Relaxed structures: PbSe

In PbSe, every Pb atom was replaced by Sn, Ba or La. Each began in the structure of PbSe, and the atoms and the lattice relaxed within its symmetry.

PbSe (Fm-3m), relaxed in AM05 (SIESTA):
{"group": "Fm-3m", "cell": {"a": 6.16}, "sites": [["Pb", "4a", 0, 0, 0], ["Se", "4b", 0, 0, 0.5]]}

LaSe (Fm-3m), relaxed in AM05 (SIESTA):
{"group": "Fm-3m", "cell": {"a": 6.062}, "sites": [["La", "4a", 0, 0, 0], ["Se", "4b", 0, 0, 0.5]]}

BaSe (Fm-3m), held on the lattice of PbSe, relaxed in AM05 (SIESTA):
{"group": "Fm-3m", "cell": {"a": 6.159}, "sites": [["Ba", "4a", 0, 0, 0], ["Se", "4b", 0, 0, 0.5]]}
